Relaxed structures: Ba2AlAs

Films of Ba2AlAs with (010) faces were cut to different thicknesses. Each has the bulk's composition, and bare surfaces. Indices refer to the conventional cell of the ordered crystal (Amm2). The in-plane lattice was held at the bulk's, and all atoms relaxed.

The (010) surface of Ba2AlAs (Amm2), 5.1 Å film, relaxed in PBE (GPAW):
8
Lattice="12.3851 0 0 0 4.3406 0 0 0 15.5485" pbc="T T F"
Ba 4.151 0 5.947
Ba 8.414 2.17 6.261
Al 0.629 0 7.308
As 11.576 2.17 7.547
As 5.384 2.17 8.002
Al 6.821 0 8.24
Ba 2.222 2.17 9.287
Ba 10.344 0 9.602

The (010) surface of Ba2AlAs (Amm2), 7.6 Å film, relaxed in PBE (GPAW):
12
Lattice="12.3851 0 0 0 4.3406 0 0 0 18.097" pbc="T T F"
Ba 8.154 2.17 6.459
Al 0.63 0 6.647
Ba 4.434 0 6.625
As 11.566 2.17 6.691
Al 7.03 0 9.048
Ba 10.511 0 9.048
Ba 1.78 2.17 9.048
As 5.421 2.17 9.048
As 11.566 2.17 11.406
Al 0.63 0 11.45
Ba 4.434 0 11.472
Ba 8.154 2.17 11.638

The (010) surface of Ba2AlAs (Amm2), 10.2 Å film, relaxed in PBE (GPAW):
16
Lattice="12.3851 0 0 0 4.3406 0 0 0 20.6455" pbc="T T F"
Ba 4.383 0 6.418
Ba 8.239 2.17 6.355
Al 0.562 0 6.77
As 11.517 2.17 6.977
Al 7.041 0 8.78
As 5.431 2.17 8.752
Ba 1.751 2.17 9.124
Ba 10.616 0 9.384
Ba 4.423 0 11.261
Ba 7.943 2.17 11.522
Al 0.848 0 11.865
As 11.624 2.17 11.893
As 5.325 2.17 13.668
Al 6.755 0 13.876
Ba 10.576 0 14.228
Ba 2.047 2.17 14.29

The (010) surface of Ba2AlAs (Amm2), 12.7 Å film, relaxed in PBE (GPAW):
20
Lattice="12.3851 0 0 0 4.3406 0 0 0 23.1939" pbc="T T F"
Ba 8.158 2.17 6.433
Ba 4.403 0 6.499
Al 0.581 0 6.662
As 11.525 2.17 6.841
Al 6.982 0 8.906
Ba 1.827 2.17 9.028
As 5.378 2.17 8.965
Ba 10.583 0 9.221
Al 0.864 0 11.597
Ba 4.536 0 11.597
Ba 7.9 2.17 11.597
As 11.677 2.17 11.597
Ba 10.583 0 13.973
Ba 1.827 2.17 14.166
As 5.378 2.17 14.229
Al 6.982 0 14.288
As 11.525 2.17 16.353
Al 0.581 0 16.531
Ba 4.403 0 16.695
Ba 8.158 2.17 16.761
